Relaxed structures: SnSi2CGe2

Biaxial strain was applied to SnSi2CGe2 in the (010) plane. Positive strain is tensile. Indices refer to the conventional cell of the ordered crystal (Imm2). The atoms and the rest of the lattice relaxed, so that the only stress is the imposed one.

SnSi2CGe2 (Imm2), relaxed in PBE (VASP):
{"group": "Imm2", "cell": {"a": 3.837, "b": 11.306, "c": 5.419}, "sites": [["C", "2b", 0, 0.5, 0.7919], ["Ge", "4d", 0, 0.176, 0.7299], ["Si", "4d", 0, 0.3562, 0.971], ["Sn", "2a", 0, 0, 0.0564]]}

SnSi2CGe2 (Imm2), -2.4% biaxial strain in the (010) plane, relaxed in PBE (VASP):
{"group": "Imm2", "cell": {"a": 3.744, "b": 11.441, "c": 5.289}, "sites": [["C", "2b", 0, 0.5, 0.2079], ["Ge", "4d", 0, 0.1774, 0.2671], ["Si", "4d", 0, 0.3572, 0.03], ["Sn", "2a", 0, 0, 0.9479]]}

SnSi2CGe2 (Imm2), -1.2% biaxial strain in the (010) plane, relaxed in PBE (VASP):
{"group": "Imm2", "cell": {"a": 3.79, "b": 11.369, "c": 5.354}, "sites": [["C", "2b", 0, 0.5, 0.2082], ["Ge", "4d", 0, 0.1767, 0.2687], ["Si", "4d", 0, 0.3567, 0.0294], ["Sn", "2a", 0, 0, 0.9456]]}

SnSi2CGe2 (Imm2), +1.2% biaxial strain in the (010) plane, relaxed in PBE (VASP):
{"group": "Imm2", "cell": {"a": 3.883, "b": 11.249, "c": 5.484}, "sites": [["C", "2b", 0, 0.5, 0.7922], ["Ge", "4d", 0, 0.1754, 0.7286], ["Si", "4d", 0, 0.3558, 0.9712], ["Sn", "2a", 0, 0, 0.0582]]}

SnSi2CGe2 (Imm2), +2.4% biaxial strain in the (010) plane, relaxed in PBE (VASP):
{"group": "Imm2", "cell": {"a": 3.929, "b": 11.2, "c": 5.549}, "sites": [["C", "2b", 0, 0.5, 0.2072], ["Ge", "4d", 0, 0.1749, 0.2726], ["Si", "4d", 0, 0.3554, 0.0286], ["Sn", "2a", 0, 0, 0.9403]]}

SnSi2CGe2 (Imm2), +2.4% biaxial strain in the (010) plane, other dimensions held, relaxed in PBE (VASP):
{"group": "Imm2", "cell": {"a": 3.929, "b": 11.306, "c": 5.549}, "sites": [["C", "2b", 0, 0.5, 0.2065], ["Ge", "4d", 0, 0.1752, 0.2722], ["Si", "4d", 0, 0.3557, 0.029], ["Sn", "2a", 0, 0, 0.9411]]}
